Relaxed structures: BaSrRu2O6

In BaSrRu2O6, every Ba atom was replaced by Ca, Sn or Pb. Each began in the structure of BaSrRu2O6, and the atoms and the lattice relaxed within its symmetry.

BaSrRu2O6 (Imm2), spin-polarized, relaxed in PBEsol (VASP):
{"group": "Imm2", "cell": {"a": 5.579, "b": 7.893, "c": 5.618}, "sites": [["Ba", "2a", 0, 0, 0.9996], ["O", "2a", 0, 0, 0.5314], ["O", "2b", 0, 0.5, 0.4456], ["O", "8e", 0.2427, 0.2733, 0.7574], ["Ru", "4d", 0, 0.2501, 0.4993], ["Sr", "2b", 0, 0.5, 0.9952]]}

PbSrRu2O6 (Imm2), spin-polarized, relaxed in PBEsol (VASP):
{"group": "Imm2", "cell": {"a": 5.507, "b": 7.781, "c": 5.612}, "sites": [["O", "2a", 0, 0, 0.5672], ["O", "2b", 0, 0.5, 0.433], ["O", "8e", 0.2482, 0.2107, 0.2483], ["Pb", "2a", 0, 0, 0.0109], ["Ru", "4d", 0, 0.2502, 0.4997], ["Sr", "2b", 0, 0.5, 0.9965]]}

PbSrRu2O6 (Imm2), held on the lattice of BaSrRu2O6, spin-polarized, relaxed in PBEsol (VASP):
{"group": "Imm2", "cell": {"a": 5.579, "b": 7.893, "c": 5.618}, "sites": [["O", "2a", 0, 0, 0.5651], ["O", "2b", 0, 0.5, 0.4357], ["O", "8e", 0.248, 0.212, 0.248], ["Pb", "2a", 0, 0, 0.0122], ["Ru", "4d", 0, 0.2502, 0.4999], ["Sr", "2b", 0, 0.5, 0.9952]]}
